Relaxed structures: Zn2InGa3O8

One point defect at a time was put into Zn2InGa3O8: O vacancy (next to 3 Ga and 1 Zn); Li interstitial. The perfect cell has 28 atoms. Its lattice was held, and the atoms relaxed.

Zn2InGa3O8 (R-3m), relaxed in PBE (VASP):
{"group": "R-3m", "cell": {"a": 6.046, "c": 15.166}, "sites": [["Ga", "9d", 0, 0.5, 0.5], ["In", "3a", 0, 0, 0], ["O", "6c", 0, 0, 0.2397], ["O", "18h", 0.0215, 0.5107, 0.7601], ["Zn", "6c", 0, 0, 0.3764]]}

A neutral O vacancy (next to 3 Ga and 1 Zn) in Zn2InGa3O8 (R-3m), 28-atom cell, relaxed in PBE (VASP):
27
Lattice="-6.0459 0 0 3.0229 -5.2359 0 3.0229 -1.7453 10.1108" pbc="T T T"
Zn -3.023 -1.745 0.642
O -3.023 -3.609 1.434
O 0 -3.491 1.429
O -4.637 -0.814 1.434
O -1.409 -0.814 1.434
Ga -1.5 -4.357 2.526
Ga 1.5 -4.357 2.526
Ga 0 -1.758 2.526
O 0 -5.126 3.643
O -1.416 -2.673 3.643
O 1.416 -2.673 3.643
Zn -3.023 -1.745 4.432
In 0 -3.491 5.071
Zn 3.023 -5.236 5.588
O -1.42 -4.31 6.477
O 1.42 -4.31 6.477
O 0 -1.851 6.477
O -3.023 -1.745 6.487
Ga 0 -5.235 7.579
Ga -1.511 -2.618 7.579
Ga 1.511 -2.618 7.579
O 1.412 -6.166 8.702
O 4.634 -6.166 8.702
O 0 -3.491 8.699
O 3.023 -3.376 8.702
Zn 3.023 -5.236 9.431
In 3.023 -1.745 10.109

A neutral Li interstitial in Zn2InGa3O8 (R-3m), 28-atom cell, relaxed in PBE (VASP):
{"group": "C2", "cell": {"a": 10.472, "b": 6.046, "c": 10.696, "beta": 109.05}, "sites": [["Ga", "2a", 0, 0.252, 0], ["Ga", "2b", 0, 0.7524, 0.5], ["Ga", "4c", 0.25, 0.0023, 0.5], ["Ga", "4c", 0.25, 0.002, 0], ["In", "4c", 0.2495, 0.752, 0.7486], ["Li", "2b", 0, 0.2533, 0.5], ["O", "4c", 0.1222, 0.5084, 0.6106], ["O", "4c", 0.1223, 0.996, 0.6106], ["O", "4c", 0.1258, 0.4866, 0.112], ["O", "4c", 0.1258, 0.0174, 0.112], ["O", "4c", 0.1318, 0.7523, 0.3955], ["O", "4c", 0.1339, 0.2522, 0.3894], ["O", "4c", 0.134, 0.252, 0.9021], ["O", "4c", 0.1396, 0.752, 0.888], ["Zn", "4c", 0.0623, 0.7519, 0.1869], ["Zn", "4c", 0.072, 0.2519, 0.7161]]}
